Relaxed structures: MgPt4PdSb

In MgPt4PdSb, every Mg atom was replaced by Li or Cd. Each began in the structure of MgPt4PdSb, and the atoms and the lattice relaxed within its symmetry.

MgPt4PdSb (P4/mmm), relaxed in optB86b-vdW (VASP):
{"group": "P4/mmm", "cell": {"a": 3.962, "c": 7.59}, "sites": [["Mg", "1a", 0, 0, 0], ["Pd", "1c", 0.5, 0.5, 0], ["Pt", "4i", 0, 0.5, 0.2596], ["Sb", "1d", 0.5, 0.5, 0.5]]}

MgPt4PdSb (P4/mmm), relaxed in TM (VASP):
{"group": "P4/mmm", "cell": {"a": 3.94, "c": 7.491}, "sites": [["Mg", "1a", 0, 0, 0], ["Pd", "1c", 0.5, 0.5, 0], ["Pt", "4i", 0, 0.5, 0.2619], ["Sb", "1d", 0.5, 0.5, 0.5]]}

LiPt4PdSb (P4/mmm), relaxed in PBEsol (Quantum ESPRESSO):
{"group": "P4/mmm", "cell": {"a": 3.861, "c": 7.575}, "sites": [["Li", "1a", 0, 0, 0], ["Pd", "1c", 0.5, 0.5, 0], ["Pt", "4i", 0, 0.5, 0.2536], ["Sb", "1d", 0.5, 0.5, 0.5]]}

LiPt4PdSb (P4/mmm), relaxed in optB86b-vdW (VASP):
{"group": "P4/mmm", "cell": {"a": 3.899, "c": 7.63}, "sites": [["Li", "1a", 0, 0, 0], ["Pd", "1c", 0.5, 0.5, 0], ["Pt", "4i", 0, 0.5, 0.2538], ["Sb", "1d", 0.5, 0.5, 0.5]]}

LiPt4PdSb (P4/mmm), relaxed in TM (VASP):
{"group": "P4/mmm", "cell": {"a": 3.874, "c": 7.531}, "sites": [["Li", "1a", 0, 0, 0], ["Pd", "1c", 0.5, 0.5, 0], ["Pt", "4i", 0, 0.5, 0.2555], ["Sb", "1d", 0.5, 0.5, 0.5]]}

CdPt4PdSb (P4/mmm), relaxed in PBEsol (Quantum ESPRESSO):
{"group": "P4/mmm", "cell": {"a": 3.942, "c": 7.681}, "sites": [["Cd", "1a", 0, 0, 0], ["Pd", "1c", 0.5, 0.5, 0], ["Pt", "4i", 0, 0.5, 0.2659], ["Sb", "1d", 0.5, 0.5, 0.5]]}

CdPt4PdSb (P4/mmm), relaxed in optB86b-vdW (VASP):
{"group": "P4/mmm", "cell": {"a": 3.978, "c": 7.745}, "sites": [["Cd", "1a", 0, 0, 0], ["Pd", "1c", 0.5, 0.5, 0], ["Pt", "4i", 0, 0.5, 0.2663], ["Sb", "1d", 0.5, 0.5, 0.5]]}

CdPt4PdSb (P4/mmm), relaxed in TM (VASP):
{"group": "P4/mmm", "cell": {"a": 3.963, "c": 7.615}, "sites": [["Cd", "1a", 0, 0, 0], ["Pd", "1c", 0.5, 0.5, 0], ["Pt", "4i", 0, 0.5, 0.2683], ["Sb", "1d", 0.5, 0.5, 0.5]]}
